Relaxed structures: Pt5Pd3Si8

A uniaxial stress strained Pt5Pd3Si8 along [001]. Positive strain is tensile. Indices refer to the conventional cell of the ordered crystal (Pm). The atoms and the rest of the lattice relaxed, so that the only stress is the imposed one.

Pt5Pd3Si8 (Pm), -2% uniaxial strain along [001], relaxed in PBEsol (VASP):
{"group": "Pm", "cell": {"a": 5.58, "b": 3.602, "c": 11.693, "beta": 90.01}, "sites": [["Pd", "1a", 0.5034, 0, 0.6563], ["Pd", "1b", 0.4975, 0.5, 0.8445], ["Pd", "1b", 0.9977, 0.5, 0.4044], ["Pt", "1a", 0.0001, 0, 0.0959], ["Pt", "1a", 0.0028, 0, 0.5952], ["Pt", "1a", 0.5003, 0, 0.1537], ["Pt", "1b", 0.4992, 0.5, 0.3466], ["Pt", "1b", 0.9983, 0.5, 0.9035], ["Si", "1a", 0.1756, 0, 0.792], ["Si", "1a", 0.1812, 0, 0.2933], ["Si", "1a", 0.675, 0, 0.4589], ["Si", "1a", 0.6806, 0, 0.9558], ["Si", "1b", 0.3195, 0.5, 0.5437], ["Si", "1b", 0.3226, 0.5, 0.0414], ["Si", "1b", 0.8225, 0.5, 0.2082], ["Si", "1b", 0.8237, 0.5, 0.7066]]}

Pt5Pd3Si8 (Pm), -1% uniaxial strain along [001], relaxed in PBEsol (VASP):
{"group": "Pm", "cell": {"a": 5.572, "b": 3.58, "c": 11.813, "beta": 90.01}, "sites": [["Pd", "1a", 0.5031, 0, 0.6562], ["Pd", "1b", 0.4977, 0.5, 0.8447], ["Pd", "1b", 0.9979, 0.5, 0.4043], ["Pt", "1a", 0, 0, 0.0959], ["Pt", "1a", 0.0024, 0, 0.5954], ["Pt", "1a", 0.5003, 0, 0.1536], ["Pt", "1b", 0.4994, 0.5, 0.3466], ["Pt", "1b", 0.9987, 0.5, 0.9033], ["Si", "1a", 0.1759, 0, 0.7911], ["Si", "1a", 0.1815, 0, 0.2923], ["Si", "1a", 0.6749, 0, 0.4599], ["Si", "1a", 0.6808, 0, 0.9569], ["Si", "1b", 0.3192, 0.5, 0.5427], ["Si", "1b", 0.3225, 0.5, 0.0405], ["Si", "1b", 0.8224, 0.5, 0.2091], ["Si", "1b", 0.8234, 0.5, 0.7075]]}

Pt5Pd3Si8 (Pm), +1% uniaxial strain along [001], relaxed in PBEsol (VASP):
{"group": "Pm", "cell": {"a": 5.546, "b": 3.546, "c": 12.051, "beta": 90.01}, "sites": [["Pd", "1a", 0.5022, 0, 0.6558], ["Pd", "1b", 0.4984, 0.5, 0.8451], ["Pd", "1b", 0.9983, 0.5, 0.404], ["Pt", "1a", 0.0014, 0, 0.5959], ["Pt", "1a", 0.4999, 0, 0.1535], ["Pt", "1a", 0.9998, 0, 0.0959], ["Pt", "1b", 0.5, 0.5, 0.3468], ["Pt", "1b", 0.9995, 0.5, 0.9029], ["Si", "1a", 0.1765, 0, 0.7897], ["Si", "1a", 0.1822, 0, 0.2908], ["Si", "1a", 0.6752, 0, 0.4613], ["Si", "1a", 0.6814, 0, 0.9586], ["Si", "1b", 0.3185, 0.5, 0.541], ["Si", "1b", 0.3221, 0.5, 0.0392], ["Si", "1b", 0.8219, 0.5, 0.2104], ["Si", "1b", 0.8226, 0.5, 0.709]]}

Pt5Pd3Si8 (Pm), +2% uniaxial strain along [001], relaxed in PBEsol (VASP):
{"group": "Pm", "cell": {"a": 5.531, "b": 3.531, "c": 12.171, "beta": 90.01}, "sites": [["Pd", "1a", 0.5018, 0, 0.6557], ["Pd", "1b", 0.4987, 0.5, 0.8452], ["Pd", "1b", 0.9984, 0.5, 0.4038], ["Pt", "1a", 0.001, 0, 0.5961], ["Pt", "1a", 0.4997, 0, 0.1535], ["Pt", "1a", 0.9997, 0, 0.096], ["Pt", "1b", 0.5002, 0.5, 0.3469], ["Pt", "1b", 0.9999, 0.5, 0.9028], ["Si", "1a", 0.1768, 0, 0.7891], ["Si", "1a", 0.1826, 0, 0.2901], ["Si", "1a", 0.6751, 0, 0.462], ["Si", "1a", 0.6818, 0, 0.9593], ["Si", "1b", 0.3181, 0.5, 0.5403], ["Si", "1b", 0.3221, 0.5, 0.0385], ["Si", "1b", 0.8218, 0.5, 0.211], ["Si", "1b", 0.8222, 0.5, 0.7097]]}

Pt5Pd3Si8 (Pm), +2% uniaxial strain along [001], other dimensions held, relaxed in PBEsol (VASP):
{"group": "Pm", "cell": {"a": 5.559, "b": 3.563, "c": 12.171, "beta": 90.01}, "sites": [["Pd", "1a", 0.5006, 0, 0.6554], ["Pd", "1b", 0.4999, 0.5, 0.8455], ["Pd", "1b", 0.9996, 0.5, 0.4035], ["Pt", "1a", 0.4984, 0, 0.1531], ["Pt", "1a", 0.9984, 0, 0.0963], ["Pt", "1a", 0.9999, 0, 0.5964], ["Pt", "1b", 0.001, 0.5, 0.9026], ["Pt", "1b", 0.5014, 0.5, 0.3471], ["Si", "1a", 0.1772, 0, 0.7896], ["Si", "1a", 0.1839, 0, 0.2906], ["Si", "1a", 0.6757, 0, 0.4615], ["Si", "1a", 0.6831, 0, 0.9588], ["Si", "1b", 0.3169, 0.5, 0.5408], ["Si", "1b", 0.3212, 0.5, 0.0391], ["Si", "1b", 0.8208, 0.5, 0.2104], ["Si", "1b", 0.8218, 0.5, 0.7092]]}
